Sn4Ge7Si (P3m1)

The starting structure is that of Ge (P6_3/mmc), with 1/3 of the Ge replaced by Sn and 1/12 of the Ge replaced by Si in one ordered arrangement.

Method
Structure relaxed by LDA in the program GPAW. Relaxed separately: the machine-learned potential PET-OMAD-S.

Computing times, on virtual CPUs of a shared server
Method | k-points | One run
LDA (GPAW) | 8×8×2 | 2 min on 4 CPUs
r2SCAN+rVV10 (VASP) | 8×8×2 | not given
PET-OMAD-S | n/a | under 1 s on 1 CPU
One run is the wall time to compute the 12-atom cell from scratch, at fixed geometry with those k-points, plus any analysis of its bands, orbitals and charges, which differs between methods.

The density of states is a broadened average over interpolated bands, and can be 20% or more from the value at the Fermi level itself.

Structure
data_Sn4Ge7Si
_symmetry_space_group_name_H-M 'P3m1'
_symmetry_Int_Tables_number 156
_cell_length_a 4.133
_cell_length_b 4.133
_cell_length_c 20.681
_cell_angle_alpha 90
_cell_angle_beta 90
_cell_angle_gamma 120
loop_
_atom_site_label
_atom_site_fract_x
_atom_site_fract_y
_atom_site_fract_z
Si1 0.3333 0.6667 0.6347
Ge1 0.6667 0.3333 0.1531
Ge2 0.3333 0.6667 0.3261
Ge3 0.6667 0.3333 0.3624
Ge4 0.3333 0.6667 0.5182
Ge5 0.6667 0.3333 0.4817
Ge6 0.6667 0.3333 0.6673
Ge7 0.3333 0.6667 0.9808
Sn1 0.6667 0.3333 0.0271
Sn2 0.3333 0.6667 0.1989
Sn3 0.3333 0.6667 0.8557
Sn4 0.6667 0.3333 0.794

Properties
Method | Formation energy (eV/atom) | Volume per atom (Å³) | Bulk modulus (GPa) | Density of states within 0.4 eV of E_F (states/eV per atom)
LDA | 0.094 | 25.50 | n/a | 0.14
PET-OMAD-S | 0.081 | 26.24 | 54 | n/a

It has no band gap in LDA, and the states at the Fermi level are mainly Ge s, Sn p and Ge p.

Stability
At 0 K, PET-OMAD-S finds a vibration that is very soft or unstable. In LDA it is unstable against its elements.